Relaxed structures: InGaAsSb

In InGaAsSb, every As atom was replaced by N or P. Each began in the structure of InGaAsSb, and the atoms and the lattice relaxed within its symmetry.

InGaAsSb (Pmm2), relaxed in N12 (VASP):
{"group": "Pmm2", "cell": {"a": 4.296, "b": 4.318, "c": 12.229}, "sites": [["As", "1b", 0, 0.5, 0.349], ["As", "1c", 0.5, 0, 0.1344], ["Ga", "1a", 0, 0, 0.0254], ["Ga", "1d", 0.5, 0.5, 0.2418], ["In", "1a", 0, 0, 0.4734], ["In", "1d", 0.5, 0.5, 0.7579], ["Sb", "1b", 0, 0.5, 0.9015], ["Sb", "1c", 0.5, 0, 0.6167]]}

InGaAsSb (Pmm2), relaxed in revTPSS (VASP):
{"group": "Pmm2", "cell": {"a": 4.312, "b": 4.337, "c": 12.26}, "sites": [["As", "1b", 0, 0.5, 0.3476], ["As", "1c", 0.5, 0, 0.1345], ["Ga", "1a", 0, 0, 0.0263], ["Ga", "1d", 0.5, 0.5, 0.2406], ["In", "1a", 0, 0, 0.4729], ["In", "1d", 0.5, 0.5, 0.7585], ["Sb", "1b", 0, 0.5, 0.9028], ["Sb", "1c", 0.5, 0, 0.6168]]}

InGaAsSb (Pmm2), relaxed in HISS (our DFT code):
{"group": "Pmm2", "cell": {"a": 4.281, "b": 4.294, "c": 12.216}, "sites": [["As", "1b", 0, 0.5, 0.3496], ["As", "1c", 0.5, 0, 0.134], ["Ga", "1a", 0, 0, 0.0247], ["Ga", "1d", 0.5, 0.5, 0.242], ["In", "1a", 0, 0, 0.4743], ["In", "1d", 0.5, 0.5, 0.7579], ["Sb", "1b", 0, 0.5, 0.9007], ["Sb", "1c", 0.5, 0, 0.6167]]}

InGaAsSb (Pmm2), relaxed in LDA (SIESTA):
{"group": "Pmm2", "cell": {"a": 4.285, "b": 4.305, "c": 12.155}, "sites": [["As", "1b", 0, 0.5, 0.3494], ["As", "1c", 0.5, 0, 0.1341], ["Ga", "1a", 0, 0, 0.0248], ["Ga", "1d", 0.5, 0.5, 0.2418], ["In", "1a", 0, 0, 0.4742], ["In", "1d", 0.5, 0.5, 0.7578], ["Sb", "1b", 0, 0.5, 0.9009], ["Sb", "1c", 0.5, 0, 0.617]]}

InGaPSb (Pmm2), relaxed in N12 (VASP):
{"group": "Pmm2", "cell": {"a": 4.192, "b": 4.226, "c": 12.016}, "sites": [["Ga", "1a", 0, 0, 0.0353], ["Ga", "1d", 0.5, 0.5, 0.2415], ["In", "1a", 0, 0, 0.463], ["In", "1d", 0.5, 0.5, 0.758], ["P", "1b", 0, 0.5, 0.3437], ["P", "1c", 0.5, 0, 0.1396], ["Sb", "1b", 0, 0.5, 0.9069], ["Sb", "1c", 0.5, 0, 0.6119]]}

InGaPSb (Pmm2), relaxed in revTPSS (VASP):
{"group": "Pmm2", "cell": {"a": 4.227, "b": 4.261, "c": 12.048}, "sites": [["Ga", "1a", 0, 0, 0.0349], ["Ga", "1d", 0.5, 0.5, 0.2406], ["In", "1a", 0, 0, 0.4638], ["In", "1d", 0.5, 0.5, 0.7587], ["P", "1b", 0, 0.5, 0.3426], ["P", "1c", 0.5, 0, 0.1392], ["Sb", "1b", 0, 0.5, 0.9075], ["Sb", "1c", 0.5, 0, 0.6126]]}

InGaPSb (Pmm2), relaxed in HISS (our DFT code):
{"group": "Pmm2", "cell": {"a": 4.192, "b": 4.217, "c": 12.024}, "sites": [["Ga", "1a", 0, 0, 0.0333], ["Ga", "1d", 0.5, 0.5, 0.2417], ["In", "1a", 0, 0, 0.4653], ["In", "1d", 0.5, 0.5, 0.758], ["P", "1b", 0, 0.5, 0.3449], ["P", "1c", 0.5, 0, 0.1385], ["Sb", "1b", 0, 0.5, 0.9055], ["Sb", "1c", 0.5, 0, 0.6127]]}

InGaPSb (Pmm2), relaxed in LDA (SIESTA):
{"group": "Pmm2", "cell": {"a": 4.194, "b": 4.226, "c": 11.959}, "sites": [["Ga", "1a", 0, 0, 0.0341], ["Ga", "1d", 0.5, 0.5, 0.2414], ["In", "1a", 0, 0, 0.4646], ["In", "1d", 0.5, 0.5, 0.758], ["P", "1b", 0, 0.5, 0.3444], ["P", "1c", 0.5, 0, 0.1389], ["Sb", "1b", 0, 0.5, 0.906], ["Sb", "1c", 0.5, 0, 0.6126]]}

InGaPSb (Pmm2), held on the lattice of InGaAsSb, relaxed in r2SCAN (our DFT code):
{"group": "Pmm2", "cell": {"a": 4.311, "b": 4.333, "c": 12.285}, "sites": [["Ga", "1a", 0, 0, 0.0335], ["Ga", "1d", 0.5, 0.5, 0.2417], ["In", "1a", 0, 0, 0.4649], ["In", "1d", 0.5, 0.5, 0.7581], ["P", "1b", 0, 0.5, 0.3445], ["P", "1c", 0.5, 0, 0.1387], ["Sb", "1b", 0, 0.5, 0.906], ["Sb", "1c", 0.5, 0, 0.6126]]}

InGaPSb (Pmm2), held on the lattice of InGaAsSb, relaxed in PBEsol (our DFT code):
{"group": "Pmm2", "cell": {"a": 4.298, "b": 4.321, "c": 12.212}, "sites": [["Ga", "1a", 0, 0, 0.034], ["Ga", "1d", 0.5, 0.5, 0.2417], ["In", "1a", 0, 0, 0.4645], ["In", "1d", 0.5, 0.5, 0.758], ["P", "1b", 0, 0.5, 0.3444], ["P", "1c", 0.5, 0, 0.139], ["Sb", "1b", 0, 0.5, 0.906], ["Sb", "1c", 0.5, 0, 0.6124]]}

InGaPSb (Pmm2), held on the lattice of InGaAsSb, relaxed in N12 (VASP):
{"group": "Pmm2", "cell": {"a": 4.296, "b": 4.318, "c": 12.23}, "sites": [["Ga", "1a", 0, 0, 0.0346], ["Ga", "1d", 0.5, 0.5, 0.2419], ["In", "1a", 0, 0, 0.4637], ["In", "1d", 0.5, 0.5, 0.7578], ["P", "1b", 0, 0.5, 0.3445], ["P", "1c", 0.5, 0, 0.1394], ["Sb", "1b", 0, 0.5, 0.9061], ["Sb", "1c", 0.5, 0, 0.6119]]}
